Relaxed structures: CoPt3Si4

One point defect at a time was put into CoPt3Si4: Si vacancy (next to 1 Co and 5 Pt); Pt vacancy (site 2 of 3); Si interstitial. The perfect cell has 32 atoms. Its lattice was held, and the atoms relaxed.

A neutral Si vacancy (next to 1 Co and 5 Pt) in CoPt3Si4 (Pm), 32-atom cell, relaxed in PBE:
31
Lattice="-5.4258 0 -5.9436 5.4686 0 -5.984 5.4472 -7.0935 -0.0202" pbc="T T T"
Pt 2.766 -1.797 -10.185
Pt 2.768 -5.32 -10.115
Si 6.379 -7.09 -9.515
Si 0.963 -3.583 -9.533
Si 4.605 -5.32 -8.535
Si -0.881 -1.777 -8.54
Pt 8.222 -7.086 -7.838
Pt 2.732 -3.535 -7.77
Pt -2.715 -0.011 -7.75
Pt 0.03 -3.526 -7.056
Pt 5.487 -3.517 -7.129
Pt 0.04 -0.029 -7.109
Si 1.698 -5.32 -6.402
Si 1.722 -1.723 -6.426
Si 9.145 -7.007 -5.526
Si -1.75 -3.633 -5.485
Si 3.85 -7.083 -5.417
Si 3.85 -3.557 -5.417
Co 5.475 -1.798 -4.758
Co 0.005 -5.32 -4.749
Co 5.408 -5.32 -4.685
Co 0.027 -1.749 -4.737
Pt 2.699 -5.32 -4.195
Pt 2.744 -1.75 -4.221
Si 6.388 -7.057 -3.59
Si 0.911 -3.55 -3.531
Si 4.527 -5.32 -2.573
Si -0.903 -1.77 -2.577
Pt 2.753 -3.555 -1.854
Pt 0.009 -0.02 -1.092
Si 1.701 -1.824 -0.462

A neutral Pt vacancy (site 2 of 3) in CoPt3Si4 (Pm), 32-atom cell, relaxed in PBE:
31
Lattice="-5.4258 0 -5.9436 5.4686 0 -5.984 5.4472 -7.0935 -0.0202" pbc="T T T"
Pt 2.745 -5.32 -10.17
Pt 2.788 -1.605 -10.198
Si 6.414 -7.031 -9.586
Si 0.947 -3.53 -9.513
Si 4.561 -5.32 -8.558
Si -0.863 -1.767 -8.535
Pt 8.175 -6.997 -7.869
Pt 2.726 -3.521 -7.844
Pt -2.721 -0.026 -7.824
Pt 0.011 -3.585 -7.083
Pt 5.464 -3.543 -7.055
Pt 0.016 -0.004 -7.035
Si 7.164 -5.32 -6.422
Si 1.704 -1.781 -6.444
Si 1.794 -5.32 -6.163
Si 3.776 -6.798 -5.361
Si 3.776 -3.842 -5.361
Si -1.636 -3.499 -5.381
Si 3.811 -0.048 -5.401
Co 5.474 -5.32 -4.773
Co 5.492 -1.743 -4.759
Co -0.021 -5.32 -4.742
Co 0.045 -1.803 -4.739
Pt 2.767 -1.941 -4.235
Si 0.945 -3.61 -3.602
Si 0.926 -0.016 -3.55
Si 4.428 -5.32 -2.72
Si -0.885 -1.78 -2.571
Pt 2.707 -3.643 -1.885
Pt 5.436 -7.055 -1.139
Si 1.682 -1.766 -0.48

A neutral Si interstitial in CoPt3Si4 (Pm), 32-atom cell, relaxed in PBE:
33
Lattice="-5.4258 0 -5.9436 5.4686 0 -5.984 5.4472 -7.0935 -0.0202" pbc="T T T"
Pt 2.719 -5.279 -10.184
Si 6.357 -6.818 -9.533
Si 0.91 -3.822 -9.513
Co 0.825 -1.773 -8.828
Si 4.559 -5.251 -8.609
Si -1.245 -1.773 -8.307
Pt 8.233 -7.073 -7.887
Pt 2.674 -7.039 -7.915
Pt 2.786 -3.567 -7.867
Pt 5.458 -6.991 -7.1
Pt 0.011 -3.649 -7.08
Pt 5.486 -3.456 -7.077
Si 1.676 -5.336 -6.453
Si 7.123 -5.305 -6.473
Si 1.664 -1.773 -6.526
Si 9.132 -6.98 -5.57
Si 3.685 -3.66 -5.55
Si 3.842 -7.06 -5.46
Si -1.605 -3.58 -5.44
Co -0.039 -5.306 -4.868
Co 5.408 -5.334 -4.888
Co 0.06 -1.773 -4.861
Si 5.268 -1.773 -4.914
Pt -2.559 -1.773 -4.309
Pt 2.73 -1.773 -4.312
Pt 2.697 -5.361 -4.22
Si 0.882 -3.543 -3.661
Si 0.882 -0.004 -3.661
Si -0.835 -1.773 -2.664
Si 4.538 -5.39 -2.646
Pt 2.652 -3.601 -1.951
Pt 0.018 -0.091 -1.093
Si 1.839 -1.773 -0.549
